Relaxed structures: MoN

The amount of Cl in MoN was varied, by putting it in place of one N atom in cells of 32 and 8 atoms. In each cell the atoms and the lattice relaxed.

Cl substituting for N in MoN (P63/mmc), 6.25% Cl, relaxed in r2SCAN (VASP):
{"group": "P3m1", "cell": {"a": 5.758, "c": 11.525}, "sites": [["Cl", "1a", 0, 0, 0.1163], ["Mo", "1b", "1/3", "2/3", 0.2513], ["Mo", "1b", "1/3", "2/3", 0.5013], ["Mo", "1b", "1/3", "2/3", 0.7487], ["Mo", "1b", "1/3", "2/3", 0.9981], ["Mo", "3d", 0.3266, 0.1633, 0.5008], ["Mo", "3d", 0.3311, 0.1656, 0.7469], ["Mo", "3d", 0.3486, 0.1743, 0.2583], ["Mo", "3d", 0.3607, 0.1804, 0.991], ["N", "1a", 0, 0, 0.3699], ["N", "1c", "2/3", "1/3", 0.626], ["N", "1c", "2/3", "1/3", 0.861], ["N", "3d", 0.0034, 0.5017, 0.3789], ["N", "3d", 0.1663, 0.3325, 0.631], ["N", "3d", 0.1676, 0.3352, 0.869], ["N", "3d", 0.5023, 0.0046, 0.1332]]}

Cl substituting for N in MoN (P63/mmc), 6.25% Cl, relaxed in PBEsol (VASP):
{"group": "P3m1", "cell": {"a": 5.717, "c": 11.437}, "sites": [["Cl", "1a", 0, 0, 0.1178], ["Mo", "1b", "1/3", "2/3", 0.2513], ["Mo", "1b", "1/3", "2/3", 0.5017], ["Mo", "1b", "1/3", "2/3", 0.7488], ["Mo", "1b", "1/3", "2/3", 0.999], ["Mo", "3d", 0.3312, 0.1656, 0.7469], ["Mo", "3d", 0.3314, 0.1657, 0.5007], ["Mo", "3d", 0.3471, 0.1735, 0.258], ["Mo", "3d", 0.3572, 0.1786, 0.9908], ["N", "1a", 0, 0, 0.3725], ["N", "1c", "2/3", "1/3", 0.6264], ["N", "1c", "2/3", "1/3", 0.8617], ["N", "3d", 0.0036, 0.5018, 0.3788], ["N", "3d", 0.1663, 0.3326, 0.6299], ["N", "3d", 0.1676, 0.3353, 0.8698], ["N", "3d", 0.5018, 0.0037, 0.1321]]}

Cl substituting for N in MoN (P63/mmc), 25% Cl, relaxed in r2SCAN (VASP) (doubtful):
8
Lattice="2.8816 0 0 -1.4408 2.4956 0 0 0 13.2047" pbc="T T T"
Cl 0 1.664 1.223
Mo 0 0 4.118
N 0 1.664 5.442
Mo 0 0 6.902
N 1.441 0.832 8.365
Mo 0 0 9.73
N 1.441 0.832 11.118
Mo 0 0 12.522

Cl substituting for N in MoN (P63/mmc), 25% Cl, relaxed in PBEsol (VASP) (doubtful: this method may have relaxed the cell to another structure than the given one):
8
Lattice="2.8641 0 0 -1.4321 2.4804 0 0 0 12.6349" pbc="T T T"
Cl 0 1.654 1.449
Mo 0 0 3.758
N 0 1.654 5.074
Mo 0 0 6.513
N 1.432 0.827 7.957
Mo 0 0 9.315
N 1.432 0.827 10.721
Mo 0 0 12.07
